Computed properties of GeSiPAs (R3m)

GeSiPAs was derived from PbSiPAs (R3m; itself made from InAs by substitution) by replacing Pb by Ge.

VASP relaxed the cell in rev-vdW-DF2, with PBE PAW potentials (Si, P, Ge_d, As), a 500 eV cutoff, Gaussian smearing of 0.1 eV.

Computing times, on virtual CPUs of a shared server
Method | k-points | One run
rev-vdW-DF2 (VASP) | 12×12×12 | 2.5 min on 1 CPU
One run is the wall time to compute the 4-atom cell from scratch, at fixed geometry with those k-points, plus any analysis of its bands, orbitals and charges, which differs between methods.

A machine-learned potential finds that this structure, once disturbed, distorts and gains at least 137 meV per atom. The density of states is a broadened average over interpolated bands, and can be 20% or more from the value at the Fermi level itself. The formation energy's elemental references include orthorhombic P. The Fermi velocity is from interpolated bands, which at times puts it 10 to 20% too low.

The crystal is trigonal (R3m). Its primitive cell in extended XYZ format, in Å:
4
Lattice="1.6633 2.881 0 -1.6633 2.881 0 0 -1.9207 8.823" pbc="T T T"
Si 0 1.921 7.677
P 0 3.841 8.811
As 0 1.921 5.322
Ge 0 0 2.453

Property | rev-vdW-DF2
Formation energy (eV/atom) | 0.199
Volume per atom (Å³) | 21.14
Density of states at E_F (states/eV per atom) | 0.30
Mean Fermi velocity (10⁵ m/s) | 9.9

It has no band gap in rev-vdW-DF2, and the states at the Fermi level are mainly As p and Ge p.

In rev-vdW-DF2 it is unstable against its elements.